Crystal record: In6AlGaP8 (Amm2)

This crystal was modelled from In3GaSb4 (I-42m) by replacing 50% of the Ga by Al in an ordered pattern, then replacing Sb by P.

Method
We optimised the atoms and lattice with plane-wave r2SCAN in VASP, keeping the symmetry. We then ran the hybrid HSE06 (VASP) on the result. For comparison we relaxed it with PBEsol (VASP).

Computing times, on virtual CPUs of a shared Intel Xeon server
Method | k-points | One run
r2SCAN (VASP) | 4×4×3 | 5.5 min on 2 CPUs
PBEsol (VASP) | 4×4×3 | 5.1 min on 1 CPU
HSE06 (VASP) | 2×2×2 | 2.1 min on 12 CPUs
B1WC (VASP) | 2×2×2 | 90 s on 12 CPUs
One run is the wall time to compute the 16-atom cell from scratch, at fixed geometry with those k-points, plus any analysis of its bands, orbitals and charges, which differs between methods.

The formation energy's elemental references include orthorhombic P.

Properties
Property | r2SCAN | HSE06 | PBEsol
Band gap (eV) | 1.42 | 1.81 | 0.93
Formation energy (eV/atom) | −0.429 | n/a | −0.268
Volume per atom (Å³) | 24.26 | n/a | 23.98
Harmonic-mean electron mass (m_e) | 0.104 | n/a | 0.077
Harmonic-mean hole mass (m_e) | 0.21 | n/a | 0.17

In r2SCAN the gap is direct; the valence edge is mainly P p; the conduction edge is mainly P s and In s.

Stability
At 0 K, the machine-learned potential MACE-MPA-0 finds no imaginary vibration at the zone centre.

Structure
The crystal is orthorhombic (Amm2). Its primitive cell in POSCAR format:
In6AlGaP8
1.0
2.8964 2.8964 -5.7796
2.8964 2.8964 5.7796
5.796 -5.796 0
Al Ga In P
1 1 6 8
Direct
0.4998 0.5002 0
0.0003 0.9997 0.5
0 0 0
0.5 0.5 0.5
0.9996 0.4996 0.2502
0.5004 0.0004 0.7498
0.9996 0.4996 0.7498
0.5004 0.0004 0.2502
0.6191 0.3809 0.2362
0.1198 0.8802 0.7364
0.1441 0.3832 0
0.6443 0.8832 0.5
0.6191 0.3809 0.7638
0.1198 0.8802 0.2636
0.6168 0.8559 0
0.1168 0.3557 0.5